Relaxed structures: LiCrSSe

Films of LiCrSSe with (11-20) faces were cut to different thicknesses. Each has the bulk's composition, and bare surfaces. Indices refer to the conventional cell of the ordered crystal (R3m). The in-plane lattice was held at the bulk's, and all atoms relaxed.

The (11-20) surface of LiCrSSe (R3m), 3.6 Å film, spin-polarized, relaxed in PBE (GPAW):
8
Lattice="6.4747 0.0009 0 -2.011 5.9162 0 0 0 14.8038" pbc="T T F"
Se 0.646 2.083 6.124
S 3.595 4.219 6.405
Li 1.548 5.33 7.07
Cr 6.375 0.202 7.426
Cr 5.37 3.16 7.377
Li 2.554 2.372 7.733
S 4.601 1.261 8.398
Se -0.359 5.042 8.68

The (11-20) surface of LiCrSSe (R3m), 5.4 Å film, spin-polarized, relaxed in PBE (GPAW):
12
Lattice="6.4747 0.0009 0 -2.011 5.9162 0 0 0 16.6077" pbc="T T F"
Se 0.736 1.551 6.419
S 3.571 4.419 6.51
Li 1.589 5.735 6.551
Cr 5.342 2.989 6.823
Cr 6.328 0.01 8.304
S 4.378 1.44 8.304
Li 2.321 2.992 8.304
Se -0.015 4.634 8.304
Cr 5.342 2.989 9.785
S 3.571 4.419 10.098
Li 1.589 5.735 10.056
Se 0.736 1.551 10.189

The (11-20) surface of LiCrSSe (R3m), 7.2 Å film, spin-polarized, relaxed in PBE (GPAW):
16
Lattice="6.4747 0.0009 0 -2.011 5.9162 0 0 0 18.4115" pbc="T T F"
Se 0.732 1.524 6.322
S 3.569 4.445 6.49
Cr 5.346 2.998 6.807
Li 1.561 5.77 6.769
Li 2.308 2.869 7.856
Cr 6.375 0.026 8.181
S 4.485 1.54 8.334
Se -0.046 4.497 8.351
Se 0.959 1.539 10.061
S 3.479 4.498 10.077
Cr 5.369 2.984 10.23
Li 1.303 5.828 10.555
Cr 6.352 0.04 11.605
Li 2.567 2.812 11.642
S 4.574 1.486 11.922
Se -0.273 4.482 12.09
